Relaxed structures: Li2BaP2

In Li2BaP2, every Li atom was replaced by Na or Cd. Each began in the structure of Li2BaP2, and the atoms and the lattice relaxed within its symmetry.

Li2BaP2 (I4/mmm), relaxed in PBEsol (VASP):
{"group": "I4/mmm", "cell": {"a": 4.393, "c": 9.966}, "sites": [["Ba", "2a", 0, 0, 0], ["Li", "4d", 0, 0.5, 0.25], ["P", "4e", 0, 0, 0.386]]}

Li2BaP2 (I4/mmm), relaxed in r2SCAN (VASP):
{"group": "I4/mmm", "cell": {"a": 4.446, "c": 10.073}, "sites": [["Ba", "2a", 0, 0, 0], ["Li", "4d", 0, 0.5, 0.25], ["P", "4e", 0, 0, 0.3868]]}

Li2BaP2 (I4/mmm), relaxed in LDA (GPAW):
{"group": "I4/mmm", "cell": {"a": 4.37, "c": 9.852}, "sites": [["Ba", "2a", 0, 0, 0], ["Li", "4d", 0, 0.5, 0.25], ["P", "4e", 0, 0, 0.3851]]}

Li2BaP2 (I4/mmm), relaxed in vdW-DF3-opt2 (Quantum ESPRESSO):
{"group": "I4/mmm", "cell": {"a": 4.423, "c": 10.046}, "sites": [["Ba", "2a", 0, 0, 0], ["Li", "4d", 0, 0.5, 0.25], ["P", "4e", 0, 0, 0.385]]}

Li2BaP2 (I4/mmm), relaxed in SCAN (VASP):
{"group": "I4/mmm", "cell": {"a": 4.443, "c": 10.061}, "sites": [["Ba", "2a", 0, 0, 0], ["Li", "4d", 0, 0.5, 0.25], ["P", "4e", 0, 0, 0.3864]]}

Na2BaP2 (I4/mmm), relaxed in PBEsol (VASP):
{"group": "I4/mmm", "cell": {"a": 4.533, "c": 11.795}, "sites": [["Ba", "2a", 0, 0, 0], ["Na", "4d", 0, 0.5, 0.25], ["P", "4e", 0, 0, 0.404]]}

Na2BaP2 (I4/mmm), relaxed in r2SCAN (VASP):
{"group": "I4/mmm", "cell": {"a": 4.591, "c": 11.7}, "sites": [["Ba", "2a", 0, 0, 0], ["Na", "4d", 0, 0.5, 0.25], ["P", "4e", 0, 0, 0.403]]}

Na2BaP2 (I4/mmm), relaxed in LDA (GPAW):
{"group": "I4/mmm", "cell": {"a": 4.498, "c": 11.595}, "sites": [["Ba", "2a", 0, 0, 0], ["Na", "4d", 0, 0.5, 0.25], ["P", "4e", 0, 0, 0.4026]]}

Na2BaP2 (I4/mmm), relaxed in vdW-DF3-opt2 (Quantum ESPRESSO):
{"group": "I4/mmm", "cell": {"a": 4.567, "c": 11.791}, "sites": [["Ba", "2a", 0, 0, 0], ["Na", "4d", 0, 0.5, 0.25], ["P", "4e", 0, 0, 0.4026]]}

Na2BaP2 (I4/mmm), relaxed in SCAN (VASP):
{"group": "I4/mmm", "cell": {"a": 4.586, "c": 11.685}, "sites": [["Ba", "2a", 0, 0, 0], ["Na", "4d", 0, 0.5, 0.25], ["P", "4e", 0, 0, 0.4026]]}

Cd2BaP2 (I4/mmm), relaxed in HSE06 (VASP):
{"group": "I4/mmm", "cell": {"a": 4.268, "c": 13.683}, "sites": [["Ba", "2a", 0, 0, 0], ["Cd", "4d", 0, 0.5, 0.25], ["P", "4e", 0, 0, 0.3709]]}

Cd2BaP2 (I4/mmm), relaxed in PBEsol (VASP):
{"group": "I4/mmm", "cell": {"a": 4.22, "c": 13.341}, "sites": [["Ba", "2a", 0, 0, 0], ["Cd", "4d", 0, 0.5, 0.25], ["P", "4e", 0, 0, 0.3748]]}

Cd2BaP2 (I4/mmm), relaxed in r2SCAN (VASP):
{"group": "I4/mmm", "cell": {"a": 4.265, "c": 13.734}, "sites": [["Ba", "2a", 0, 0, 0], ["Cd", "4d", 0, 0.5, 0.25], ["P", "4e", 0, 0, 0.3707]]}

Cd2BaP2 (I4/mmm), relaxed in LDA (GPAW):
{"group": "I4/mmm", "cell": {"a": 4.17, "c": 13.217}, "sites": [["Ba", "2a", 0, 0, 0], ["Cd", "4d", 0, 0.5, 0.25], ["P", "4e", 0, 0, 0.3743]]}

Cd2BaP2 (I4/mmm), relaxed in vdW-DF3-opt2 (Quantum ESPRESSO):
{"group": "I4/mmm", "cell": {"a": 4.255, "c": 13.484}, "sites": [["Ba", "2a", 0, 0, 0], ["Cd", "4d", 0, 0.5, 0.25], ["P", "4e", 0, 0, 0.3753]]}
